Relaxed structures: MgCdZnO3

In MgCdZnO3, one O atom in 18 (site 5 of 6) was replaced by N or Cl. All runs used one cell of 36 atoms, in which the atoms and the lattice relaxed.

MgCdZnO3 (P3m1), relaxed in PBEsol:
{"group": "P3m1", "cell": {"a": 3.332, "c": 16.434}, "sites": [["Cd", "1b", "1/3", "2/3", 0.0099], ["Cd", "1b", "1/3", "2/3", 0.6646], ["Mg", "1a", 0, 0, 0.178], ["Mg", "1a", 0, 0, 0.8327], ["O", "1a", 0, 0, 0.2979], ["O", "1a", 0, 0, 0.6071], ["O", "1a", 0, 0, 0.9519], ["O", "1b", "1/3", "2/3", 0.1434], ["O", "1b", "1/3", "2/3", 0.4537], ["O", "1b", "1/3", "2/3", 0.7982], ["Zn", "1a", 0, 0, 0.4888], ["Zn", "1b", "1/3", "2/3", 0.3345]]}

N substituting for O (site 5 of 6) in MgCdZnO3 (P3m1), 1 in 18, spin-polarized, relaxed in PBEsol:
{"group": "P31m", "cell": {"a": 5.761, "c": 16.512}, "sites": [["Cd", "3c", 0, 0.3246, 0.0112], ["Cd", "3c", 0, 0.3358, 0.6639], ["Mg", "1a", 0, 0, 0.1782], ["Mg", "1a", 0, 0, 0.8269], ["Mg", "2b", "1/3", "2/3", 0.1792], ["Mg", "2b", "1/3", "2/3", 0.8337], ["N", "1a", 0, 0, 0.9496], ["O", "1a", 0, 0, 0.2978], ["O", "1a", 0, 0, 0.6075], ["O", "2b", "1/3", "2/3", 0.2987], ["O", "2b", "1/3", "2/3", 0.6056], ["O", "2b", "1/3", "2/3", 0.9542], ["O", "3c", 0, 0.3325, 0.4535], ["O", "3c", 0, 0.3352, 0.1446], ["O", "3c", 0, 0.337, 0.7967], ["Zn", "1a", 0, 0, 0.4894], ["Zn", "2b", "1/3", "2/3", 0.4879], ["Zn", "3c", 0, 0.3326, 0.3346]]}

Cl substituting for O (site 5 of 6) in MgCdZnO3 (P3m1), 1 in 18, relaxed in PBEsol:
{"group": "P31m", "cell": {"a": 5.803, "c": 16.745}, "sites": [["Cd", "3c", 0, 0.3417, 0.6586], ["Cd", "3c", 0, 0.397, 0.0207], ["Cl", "1a", 0, 0, 0.952], ["Mg", "1a", 0, 0, 0.181], ["Mg", "1a", 0, 0, 0.8054], ["Mg", "2b", "1/3", "2/3", 0.1863], ["Mg", "2b", "1/3", "2/3", 0.8287], ["O", "1a", 0, 0, 0.2991], ["O", "1a", 0, 0, 0.6088], ["O", "2b", "1/3", "2/3", 0.3033], ["O", "2b", "1/3", "2/3", 0.6019], ["O", "2b", "1/3", "2/3", 0.9476], ["O", "3c", 0, 0.3303, 0.4544], ["O", "3c", 0, 0.3364, 0.1496], ["O", "3c", 0, 0.3376, 0.792], ["Zn", "1a", 0, 0, 0.4911], ["Zn", "2b", "1/3", "2/3", 0.4857], ["Zn", "3c", 0, 0.3299, 0.3372]]}
